Relaxed structures: MgTiPtPd

One point defect at a time was put into MgTiPtPd: Pt-on-Mg antisite; Pt-on-Pd antisite; Pt vacancy. The perfect cell has 32 atoms. Its lattice was held, and the atoms relaxed.

MgTiPtPd (F-43m), relaxed in PBEsol (our DFT code):
{"group": "F-43m", "cell": {"a": 6.26}, "sites": [["Mg", "4a", 0, 0, 0], ["Pd", "4d", 0.25, 0.25, 0.75], ["Pt", "4c", 0.25, 0.25, 0.25], ["Ti", "4b", 0, 0, 0.5]]}

MgTiPtPd (F-43m), relaxed in TM (VASP):
{"group": "F-43m", "cell": {"a": 6.271}, "sites": [["Mg", "4a", 0, 0, 0], ["Pd", "4d", 0.25, 0.25, 0.75], ["Pt", "4c", 0.25, 0.25, 0.25], ["Ti", "4b", 0, 0, 0.5]]}

A neutral Pt-on-Mg antisite in MgTiPtPd (F-43m), 32-atom cell, relaxed in r2SCAN (our DFT code):
{"group": "F-43m", "cell": {"a": 12.585}, "sites": [["Mg", "4b", 0, 0, 0.5], ["Mg", "24g", 0.0005, 0.25, 0.75], ["Pd", "16e", 0.1218, 0.1218, 0.6218], ["Pd", "16e", 0.1289, 0.1289, 0.1289], ["Pt", "4a", 0, 0, 0], ["Pt", "16e", 0.1247, 0.1247, 0.3753], ["Pt", "16e", 0.1299, 0.1299, 0.8701], ["Ti", "4c", 0.25, 0.25, 0.25], ["Ti", "4d", 0.25, 0.25, 0.75], ["Ti", "24f", 0, 0, 0.2403]]}

A neutral Pt-on-Mg antisite in MgTiPtPd (F-43m), 32-atom cell, relaxed in PBEsol (our DFT code):
{"group": "F-43m", "cell": {"a": 12.52}, "sites": [["Mg", "4b", 0, 0, 0.5], ["Mg", "24g", 0.0004, 0.25, 0.75], ["Pd", "16e", 0.1223, 0.1223, 0.6223], ["Pd", "16e", 0.1285, 0.1285, 0.1285], ["Pt", "4a", 0, 0, 0], ["Pt", "16e", 0.1248, 0.1248, 0.3752], ["Pt", "16e", 0.1295, 0.1295, 0.8705], ["Ti", "4c", 0.25, 0.25, 0.25], ["Ti", "4d", 0.25, 0.25, 0.75], ["Ti", "24f", 0, 0, 0.2405]]}

A neutral Pt-on-Mg antisite in MgTiPtPd (F-43m), 32-atom cell, relaxed in TM (VASP):
{"group": "F-43m", "cell": {"a": 12.542}, "sites": [["Mg", "4b", 0, 0, 0.5], ["Mg", "24g", 0.0004, 0.25, 0.75], ["Pd", "16e", 0.1224, 0.1224, 0.6224], ["Pd", "16e", 0.1284, 0.1284, 0.1284], ["Pt", "4a", 0, 0, 0], ["Pt", "16e", 0.1247, 0.1247, 0.3753], ["Pt", "16e", 0.1293, 0.1293, 0.8707], ["Ti", "4c", 0.25, 0.25, 0.25], ["Ti", "4d", 0.25, 0.25, 0.75], ["Ti", "24f", 0, 0, 0.2413]]}

A neutral Pt-on-Pd antisite in MgTiPtPd (F-43m), 32-atom cell, relaxed in r2SCAN (our DFT code):
{"group": "F-43m", "cell": {"a": 12.585}, "sites": [["Mg", "16e", 0.1246, 0.1246, 0.6246], ["Mg", "16e", 0.1247, 0.1247, 0.1247], ["Pd", "4c", 0.25, 0.25, 0.25], ["Pd", "24f", 0, 0, 0.2501], ["Pt", "4a", 0, 0, 0], ["Pt", "4b", 0, 0, 0.5], ["Pt", "4d", 0.25, 0.25, 0.75], ["Pt", "24g", 0.0006, 0.25, 0.25], ["Ti", "16e", 0.1252, 0.1252, 0.3748], ["Ti", "16e", 0.1258, 0.1258, 0.8742]]}

A neutral Pt-on-Pd antisite in MgTiPtPd (F-43m), 32-atom cell, relaxed in PBEsol (our DFT code):
{"group": "F-43m", "cell": {"a": 12.52}, "sites": [["Mg", "16e", 0.1245, 0.1245, 0.6245], ["Mg", "16e", 0.1248, 0.1248, 0.1248], ["Pd", "4c", 0.25, 0.25, 0.25], ["Pd", "24f", 0, 0, 0.25], ["Pt", "4a", 0, 0, 0], ["Pt", "4b", 0, 0, 0.5], ["Pt", "4d", 0.25, 0.25, 0.75], ["Pt", "24g", 0.0005, 0.25, 0.25], ["Ti", "16e", 0.1252, 0.1252, 0.3748], ["Ti", "16e", 0.1257, 0.1257, 0.8743]]}

A neutral Pt-on-Pd antisite in MgTiPtPd (F-43m), 32-atom cell, relaxed in TM (VASP):
{"group": "F-43m", "cell": {"a": 12.542}, "sites": [["Mg", "16e", 0.1246, 0.1246, 0.6246], ["Mg", "16e", 0.1248, 0.1248, 0.1248], ["Pd", "4c", 0.25, 0.25, 0.25], ["Pd", "24f", 0, 0, 0.25], ["Pt", "4a", 0, 0, 0], ["Pt", "4b", 0, 0, 0.5], ["Pt", "4d", 0.25, 0.25, 0.75], ["Pt", "24g", 0.0003, 0.25, 0.25], ["Ti", "16e", 0.1251, 0.1251, 0.3749], ["Ti", "16e", 0.1256, 0.1256, 0.8744]]}

A neutral Pt vacancy in MgTiPtPd (F-43m), 32-atom cell, relaxed in r2SCAN (our DFT code):
{"group": "F-43m", "cell": {"a": 12.585}, "sites": [["Mg", "16e", 0.1193, 0.1193, 0.1193], ["Mg", "16e", 0.1246, 0.1246, 0.6246], ["Pd", "4c", 0.25, 0.25, 0.25], ["Pd", "4d", 0.25, 0.25, 0.75], ["Pd", "24f", 0, 0, 0.2526], ["Pt", "4b", 0, 0, 0.5], ["Pt", "24g", 0.0013, 0.25, 0.25], ["Ti", "16e", 0.1261, 0.1261, 0.3739], ["Ti", "16e", 0.1271, 0.1271, 0.8729]]}

A neutral Pt vacancy in MgTiPtPd (F-43m), 32-atom cell, relaxed in PBEsol (our DFT code):
{"group": "F-43m", "cell": {"a": 12.52}, "sites": [["Mg", "16e", 0.1179, 0.1179, 0.1179], ["Mg", "16e", 0.1248, 0.1248, 0.6248], ["Pd", "4c", 0.25, 0.25, 0.25], ["Pd", "4d", 0.25, 0.25, 0.75], ["Pd", "24f", 0, 0, 0.2539], ["Pt", "4b", 0, 0, 0.5], ["Pt", "24g", 0.0018, 0.25, 0.25], ["Ti", "16e", 0.1263, 0.1263, 0.3737], ["Ti", "16e", 0.1275, 0.1275, 0.8725]]}

A neutral Pt vacancy in MgTiPtPd (F-43m), 32-atom cell, relaxed in TM (VASP):
{"group": "F-43m", "cell": {"a": 12.542}, "sites": [["Mg", "16e", 0.1186, 0.1186, 0.1186], ["Mg", "16e", 0.1251, 0.1251, 0.6251], ["Pd", "4c", 0.25, 0.25, 0.25], ["Pd", "4d", 0.25, 0.25, 0.75], ["Pd", "24f", 0, 0, 0.2543], ["Pt", "4b", 0, 0, 0.5], ["Pt", "24g", 0.0012, 0.25, 0.25], ["Ti", "16e", 0.1261, 0.1261, 0.3739], ["Ti", "16e", 0.1262, 0.1262, 0.8738]]}
